Relaxed structures: InGaMgO4

Films of InGaMgO4 with (11-20) faces were cut to different thicknesses. Each has the bulk's composition, and bare surfaces. The in-plane lattice was held at the bulk's, and all atoms relaxed.

InGaMgO4 (R3m), relaxed in LDA (Quantum ESPRESSO):
{"group": "R3m", "cell": {"a": 3.308, "c": 25.011}, "sites": [["Ga", "3a", 0, 0, 0.2124], ["In", "3a", 0, 0, 0.9982], ["Mg", "3a", 0, 0, 0.7843], ["O", "3a", 0, 0, 0.1348], ["O", "3a", 0, 0, 0.2888], ["O", "3a", 0, 0, 0.7055], ["O", "3a", 0, 0, 0.876]]}

The (11-20) surface of InGaMgO4 (R3m), 5.0 Å film, relaxed in LDA (Quantum ESPRESSO):
21
Lattice="8.553 0.0013 0 -1.2803 5.5848 0 0 0 16.3149" pbc="T T F"
O 0.853 1.319 6.434
O 4.486 1.906 6.438
O 2.48 3.665 6.513
O 6.573 4.182 6.54
Ga 2.65 1.823 6.626
In -0.522 2.802 6.617
Mg 4.618 3.846 6.562
O 2.883 0.716 8.157
Mg 5.219 1.19 8.157
O 7.196 1.553 8.157
O 0.271 4.019 8.157
Ga 2.172 4.493 8.157
O 4.143 4.866 8.157
In -1.264 5.52 8.157
Ga 2.65 1.823 9.689
In -0.522 2.802 9.698
O 2.48 3.665 9.802
Mg 4.618 3.846 9.753
O 6.573 4.182 9.775
O 0.853 1.319 9.88
O 4.486 1.906 9.877

The (11-20) surface of InGaMgO4 (R3m), 6.6 Å film, relaxed in LDA (Quantum ESPRESSO):
28
Lattice="8.553 0.0013 0 -1.2803 5.5848 0 0 0 17.9724" pbc="T T F"
O 4.469 1.911 6.377
O 0.878 1.299 6.45
O 2.424 3.639 6.504
O 6.565 4.173 6.538
Mg 4.612 3.837 6.592
Ga 2.658 1.805 6.657
In -0.481 2.822 6.713
In 7.273 5.551 8.031
Mg 5.234 1.195 8.069
O 7.182 1.58 8.149
Ga 2.126 4.469 8.12
O 3.023 0.737 8.212
O 4.076 4.842 8.189
O 0.231 4.035 8.259
O 0.871 1.243 9.714
O 4.716 2.049 9.784
O 2.382 3.529 9.76
O 6.542 4.373 9.823
Ga 2.766 1.676 9.852
In 7.913 2.758 9.942
Mg 4.594 3.987 9.904
In 0.159 0.03 11.26
Ga 2.018 4.597 11.315
Mg 5.252 1.045 11.38
O 7.205 1.381 11.435
O 3.065 0.847 11.469
O 0.238 4.091 11.522
O 3.829 4.704 11.596

The (11-20) surface of InGaMgO4 (R3m), 8.3 Å film, relaxed in LDA (Quantum ESPRESSO):
35
Lattice="8.553 0.0013 0 -1.2803 5.5848 0 0 0 19.6299" pbc="T T F"
O 4.468 1.91 6.389
O 0.87 1.295 6.459
O 2.424 3.633 6.504
Ga 2.654 1.801 6.646
Mg 4.615 3.841 6.567
O 6.571 4.187 6.555
In -0.488 2.824 6.667
Mg 5.22 1.199 8.092
O 7.171 1.59 8.129
Ga 2.14 4.451 8.141
O 4.065 4.85 8.147
In -1.253 5.559 8.099
O 2.987 0.718 8.2
O 0.261 4.008 8.224
O 0.827 1.199 9.815
Ga 2.712 1.643 9.815
O 4.657 2.034 9.815
In -0.635 2.774 9.815
O 2.439 3.534 9.815
Mg 4.638 4.003 9.815
O 6.563 4.422 9.815
O 2.987 0.718 11.43
O 0.261 4.008 11.406
Mg 5.22 1.199 11.537
O 7.171 1.59 11.501
Ga 2.14 4.451 11.489
O 4.065 4.85 11.483
In -1.253 5.559 11.531
Ga 2.654 1.801 12.984
In -0.488 2.824 12.963
O 2.424 3.633 13.126
Mg 4.615 3.841 13.063
O 6.571 4.187 13.075
O 0.87 1.295 13.171
O 4.468 1.91 13.241
